Relaxed structures: LaMnAl3

One point defect at a time was put into LaMnAl3: Al-on-La antisite; N interstitial. The perfect cell has 40 atoms. Its lattice was held, and the atoms relaxed.

LaMnAl3 (Pm-3m), relaxed in N12 (VASP):
{"group": "Pm-3m", "cell": {"a": 4.565}, "sites": [["Al", "3c", 0, 0.5, 0.5], ["La", "1a", 0, 0, 0], ["Mn", "1b", 0.5, 0.5, 0.5]]}

LaMnAl3 (Pm-3m), relaxed in r2SCAN+SOC (our DFT code):
{"group": "Pm-3m", "cell": {"a": 4.609}, "sites": [["Al", "3c", 0, 0.5, 0.5], ["La", "1a", 0, 0, 0], ["Mn", "1b", 0.5, 0.5, 0.5]]}

A neutral Al-on-La antisite in LaMnAl3 (Pm-3m), 40-atom cell, relaxed in r2SCAN (our DFT code):
{"group": "Pm-3m", "cell": {"a": 9.219}, "sites": [["Al", "1a", 0, 0, 0], ["Al", "12i", 0, 0.2359, 0.2359], ["Al", "12j", 0.252, 0.252, 0.5], ["La", "1b", 0.5, 0.5, 0.5], ["La", "3c", 0, 0.5, 0.5], ["La", "3d", 0, 0, 0.5], ["Mn", "8g", 0.2502, 0.2502, 0.2502]]}

A neutral Al-on-La antisite in LaMnAl3 (Pm-3m), 40-atom cell, relaxed in PBEsol (our DFT code):
{"group": "Pm-3m", "cell": {"a": 9.166}, "sites": [["Al", "1a", 0, 0, 0], ["Al", "12i", 0, 0.2381, 0.2381], ["Al", "12j", 0.2513, 0.2513, 0.5], ["La", "1b", 0.5, 0.5, 0.5], ["La", "3c", 0, 0.5, 0.5], ["La", "3d", 0, 0, 0.5], ["Mn", "8g", 0.2503, 0.2503, 0.2503]]}

A neutral Al-on-La antisite in LaMnAl3 (Pm-3m), 40-atom cell, relaxed in N12 (VASP):
{"group": "Pm-3m", "cell": {"a": 9.131}, "sites": [["Al", "1a", 0, 0, 0], ["Al", "12i", 0, 0.2386, 0.2386], ["Al", "12j", 0.2504, 0.2504, 0.5], ["La", "1b", 0.5, 0.5, 0.5], ["La", "3c", 0, 0.5, 0.5], ["La", "3d", 0, 0, 0.5], ["Mn", "8g", 0.2503, 0.2503, 0.2503]]}

A neutral Al-on-La antisite in LaMnAl3 (Pm-3m), 40-atom cell, relaxed in r2SCAN+SOC (our DFT code):
{"group": "Pm-3m", "cell": {"a": 9.218}, "sites": [["Al", "1a", 0, 0, 0], ["Al", "12i", 0, 0.2361, 0.2361], ["Al", "12j", 0.252, 0.252, 0.5], ["La", "1b", 0.5, 0.5, 0.5], ["La", "3c", 0, 0.5, 0.5], ["La", "3d", 0, 0, 0.5], ["Mn", "8g", 0.2502, 0.2502, 0.2502]]}

A neutral N interstitial in LaMnAl3 (Pm-3m), 40-atom cell, relaxed in r2SCAN (our DFT code):
{"group": "Amm2", "cell": {"a": 9.219, "b": 13.037, "c": 13.037}, "sites": [["Al", "4c", 0.2486, 0, 0.7533], ["Al", "4c", 0.2501, 0, 0.2519], ["Al", "4d", 0, 0.1199, 0.628], ["Al", "4d", 0, 0.1204, 0.3712], ["Al", "4d", 0, 0.1274, 0.1187], ["Al", "4d", 0, 0.1281, 0.8804], ["Al", "4e", 0.5, 0.1184, 0.8581], ["Al", "4e", 0.5, 0.1196, 0.1329], ["Al", "4e", 0.5, 0.138, 0.3749], ["Al", "4e", 0.5, 0.1398, 0.6115], ["Al", "8f", 0.2506, 0.2482, 0.9978], ["La", "4c", 0.2546, 0, 0.0009], ["La", "4c", 0.26, 0, 0.505], ["La", "8f", 0.2453, 0.2498, 0.7474], ["Mn", "2a", 0, 0, 0.2418], ["Mn", "2a", 0, 0, 0.7582], ["Mn", "2b", 0.5, 0, 0.2625], ["Mn", "2b", 0.5, 0, 0.7265], ["Mn", "4d", 0, 0.2414, 0.4998], ["Mn", "4e", 0.5, 0.2294, 0.994], ["N", "2b", 0.5, 0, 0.5693]]}

A neutral N interstitial in LaMnAl3 (Pm-3m), 40-atom cell, relaxed in PBEsol (our DFT code):
{"group": "Amm2", "cell": {"a": 9.166, "b": 12.963, "c": 12.963}, "sites": [["Al", "4c", 0.2489, 0, 0.7525], ["Al", "4c", 0.2502, 0, 0.2521], ["Al", "4d", 0, 0.1187, 0.6292], ["Al", "4d", 0, 0.1191, 0.3702], ["Al", "4d", 0, 0.1286, 0.1175], ["Al", "4d", 0, 0.1293, 0.8815], ["Al", "4e", 0.5, 0.1174, 0.8559], ["Al", "4e", 0.5, 0.1184, 0.1349], ["Al", "4e", 0.5, 0.1389, 0.3775], ["Al", "4e", 0.5, 0.1423, 0.6109], ["Al", "8f", 0.2506, 0.2483, 0.9979], ["La", "4c", 0.2553, 0, 0.0008], ["La", "4c", 0.2596, 0, 0.5047], ["La", "8f", 0.245, 0.2497, 0.2476], ["Mn", "2a", 0, 0, 0.2393], ["Mn", "2a", 0, 0, 0.7608], ["Mn", "2b", 0.5, 0, 0.2659], ["Mn", "2b", 0.5, 0, 0.7222], ["Mn", "4d", 0, 0.2391, 0.4998], ["Mn", "4e", 0.5, 0.2258, 0.9941], ["N", "2b", 0.5, 0, 0.567]]}

A neutral N interstitial in LaMnAl3 (Pm-3m), 40-atom cell, relaxed in N12 (VASP):
{"group": "Amm2", "cell": {"a": 9.131, "b": 12.913, "c": 12.913}, "sites": [["Al", "4c", 0.2481, 0, 0.7518], ["Al", "4c", 0.2501, 0, 0.2524], ["Al", "4d", 0, 0.1206, 0.6261], ["Al", "4d", 0, 0.1206, 0.3745], ["Al", "4d", 0, 0.1253, 0.1201], ["Al", "4d", 0, 0.1265, 0.8794], ["Al", "4e", 0.5, 0.1188, 0.8588], ["Al", "4e", 0.5, 0.1201, 0.1311], ["Al", "4e", 0.5, 0.1354, 0.3753], ["Al", "4e", 0.5, 0.1398, 0.6125], ["Al", "8f", 0.2506, 0.2481, 0.9976], ["La", "4c", 0.2549, 0, 0.0002], ["La", "4c", 0.2598, 0, 0.5046], ["La", "8f", 0.2448, 0.2494, 0.2478], ["Mn", "2a", 0, 0, 0.245], ["Mn", "2a", 0, 0, 0.7557], ["Mn", "2b", 0.5, 0, 0.26], ["Mn", "2b", 0.5, 0, 0.727], ["Mn", "4d", 0, 0.2446, 0.5003], ["Mn", "4e", 0.5, 0.2311, 0.9935], ["N", "2b", 0.5, 0, 0.5692]]}

A neutral N interstitial in LaMnAl3 (Pm-3m), 40-atom cell, relaxed in r2SCAN+SOC (our DFT code):
{"group": "Amm2", "cell": {"a": 9.218, "b": 13.037, "c": 13.037}, "sites": [["Al", "4c", 0.2486, 0, 0.7533], ["Al", "4c", 0.2501, 0, 0.2519], ["Al", "4d", 0, 0.1199, 0.6283], ["Al", "4d", 0, 0.1204, 0.3711], ["Al", "4d", 0, 0.1276, 0.1187], ["Al", "4d", 0, 0.1282, 0.8805], ["Al", "4e", 0.5, 0.1183, 0.8582], ["Al", "4e", 0.5, 0.1195, 0.1327], ["Al", "4e", 0.5, 0.1379, 0.375], ["Al", "4e", 0.5, 0.1398, 0.6113], ["Al", "8f", 0.2506, 0.2482, 0.9978], ["La", "4c", 0.2544, 0, 0.0009], ["La", "4c", 0.2597, 0, 0.5051], ["La", "8f", 0.2454, 0.2498, 0.7474], ["Mn", "2a", 0, 0, 0.2417], ["Mn", "2a", 0, 0, 0.7584], ["Mn", "2b", 0.5, 0, 0.2625], ["Mn", "2b", 0.5, 0, 0.7264], ["Mn", "4d", 0, 0.2413, 0.4998], ["Mn", "4e", 0.5, 0.2294, 0.9939], ["N", "2b", 0.5, 0, 0.569]]}
